Fe2Pt3Ni3 (Pmmm)

This crystal was modelled from Fe2Co3Ni3 (Pmmm; itself made from Ni3Fe by substitution) by replacing Co by Pt.

Structure relaxed by PBEsol in our DFT code. Also run on that structure: rev-vdW-DF2 (VASP). Relaxed separately: the machine-learned potential PET-OMat-S.

Computing times, on virtual CPUs of a shared Intel Xeon (Granite Rapids) server
Method | k-points | One run
PBEsol (our DFT code) | 10×10×5 | 87 s on 6 CPUs
rev-vdW-DF2 (VASP) | 10×10×5 | not given
PET-OMat-S | n/a | under 1 s on 1 CPU
One run is the wall time to compute the 8-atom cell from scratch, at fixed geometry with those k-points, plus any analysis of its bands, orbitals and charges, which differs between methods.

The density of states is a broadened average over interpolated bands, and can be 20% or more from the value at the Fermi level itself. Bulk Fe2Pt3Ni3 was computed with parallel spins. At its relaxed geometry under PBEsol, one antiparallel start ends about 20 meV per magnetic atom higher, and no other order was tried.

The crystal is orthorhombic (Pmmm). Its primitive cell in POSCAR format:
Fe2Pt3Ni3
1.0
3.7336 0 0
0 3.6315 0
0 0 7.4239
Fe Pt Ni
2 3 3
Direct
0 0 0.7392
0 0 0.2608
0 0.5 0
0.5 0.5 0.74
0.5 0.5 0.26
0.5 0 0
0 0.5 0.5
0.5 0 0.5

Property | PBEsol | PET-OMat-S | rev-vdW-DF2
Formation energy (eV/atom) | −0.165 | −0.191 | n/a
Spin moment per atom (μB) | 1.18 | n/a | 1.16
Volume per atom (Å³) | 12.58 | 13.04 | n/a
Bulk modulus (GPa) | n/a | 127 | n/a
Density of states at E_F (states/eV per atom) | 0.85 | n/a | 0.93

It has no band gap in PBEsol, and the states at the Fermi level are mainly Ni d, Fe d and Pt d. The force field EAM disagrees on the bulk modulus, giving 194 GPa.

At 0 K, PET-OMat-S finds no imaginary vibration in a supercell of 32 atoms.